Relaxed structures: FePd3

In FePd3, one Fe atom in 8 was replaced by Au or Pb. All runs used one cell of 32 atoms, in which the atoms and the lattice relaxed.

FePd3 (Pm-3m), spin-polarized, relaxed in HISS (our DFT code):
{"group": "Pm-3m", "cell": {"a": 3.867}, "sites": [["Fe", "1a", 0, 0, 0], ["Pd", "3c", 0, 0.5, 0.5]]}

Au substituting for Fe in FePd3 (Pm-3m), 1 in 8, spin-polarized, relaxed in PBEsol (our DFT code):
{"group": "Pm-3m", "cell": {"a": 7.677}, "sites": [["Au", "1a", 0, 0, 0], ["Fe", "1b", 0.5, 0.5, 0.5], ["Fe", "3c", 0, 0.5, 0.5], ["Fe", "3d", 0, 0, 0.5], ["Pd", "12i", 0, 0.2551, 0.2551], ["Pd", "12j", 0.2513, 0.2513, 0.5]]}

Au substituting for Fe in FePd3 (Pm-3m), 1 in 8, spin-polarized, relaxed in r2SCAN (VASP):
{"group": "Pm-3m", "cell": {"a": 7.752}, "sites": [["Au", "1a", 0, 0, 0], ["Fe", "1b", 0.5, 0.5, 0.5], ["Fe", "3c", 0, 0.5, 0.5], ["Fe", "3d", 0, 0, 0.5], ["Pd", "12i", 0, 0.2554, 0.2554], ["Pd", "12j", 0.2515, 0.2515, 0.5]]}

Au substituting for Fe in FePd3 (Pm-3m), 1 in 8, spin-polarized, relaxed in HISS (our DFT code) (doubtful: the cells may be in different spin or electronic states, so their differences needn't come from the stated change):
{"group": "Pm-3m", "cell": {"a": 7.788}, "sites": [["Au", "1a", 0, 0, 0], ["Fe", "1b", 0.5, 0.5, 0.5], ["Fe", "3c", 0, 0.5, 0.5], ["Fe", "3d", 0, 0, 0.5], ["Pd", "12i", 0, 0.2532, 0.2532], ["Pd", "12j", 0.2511, 0.2511, 0.5]]}

Au substituting for Fe in FePd3 (Pm-3m), 1 in 8, spin-polarized, relaxed in HSE06 (our DFT code):
{"group": "Pm-3m", "cell": {"a": 7.764}, "sites": [["Au", "1a", 0, 0, 0], ["Fe", "1b", 0.5, 0.5, 0.5], ["Fe", "3c", 0, 0.5, 0.5], ["Fe", "3d", 0, 0, 0.5], ["Pd", "12i", 0, 0.2556, 0.2556], ["Pd", "12j", 0.2517, 0.2517, 0.5]]}

Pb substituting for Fe in FePd3 (Pm-3m), 1 in 8, spin-polarized, relaxed in PBEsol (our DFT code):
{"group": "Pm-3m", "cell": {"a": 7.708}, "sites": [["Fe", "1b", 0.5, 0.5, 0.5], ["Fe", "3c", 0, 0.5, 0.5], ["Fe", "3d", 0, 0, 0.5], ["Pb", "1a", 0, 0, 0], ["Pd", "12i", 0, 0.2573, 0.2573], ["Pd", "12j", 0.2519, 0.2519, 0.5]]}

Pb substituting for Fe in FePd3 (Pm-3m), 1 in 8, spin-polarized, relaxed in r2SCAN (VASP):
{"group": "Pm-3m", "cell": {"a": 7.785}, "sites": [["Fe", "1b", 0.5, 0.5, 0.5], ["Fe", "3c", 0, 0.5, 0.5], ["Fe", "3d", 0, 0, 0.5], ["Pb", "1a", 0, 0, 0], ["Pd", "12i", 0, 0.2576, 0.2576], ["Pd", "12j", 0.2522, 0.2522, 0.5]]}

Pb substituting for Fe in FePd3 (Pm-3m), 1 in 8, spin-polarized, relaxed in HISS (our DFT code):
{"group": "Pm-3m", "cell": {"a": 7.786}, "sites": [["Fe", "1b", 0.5, 0.5, 0.5], ["Fe", "3c", 0, 0.5, 0.5], ["Fe", "3d", 0, 0, 0.5], ["Pb", "1a", 0, 0, 0], ["Pd", "12i", 0, 0.2566, 0.2566], ["Pd", "12j", 0.2523, 0.2523, 0.5]]}

Pb substituting for Fe in FePd3 (Pm-3m), 1 in 8, spin-polarized, relaxed in HSE06 (our DFT code):
{"group": "Pm-3m", "cell": {"a": 7.792}, "sites": [["Fe", "1b", 0.5, 0.5, 0.5], ["Fe", "3c", 0, 0.5, 0.5], ["Fe", "3d", 0, 0, 0.5], ["Pb", "1a", 0, 0, 0], ["Pd", "12i", 0, 0.2567, 0.2567], ["Pd", "12j", 0.252, 0.252, 0.5]]}
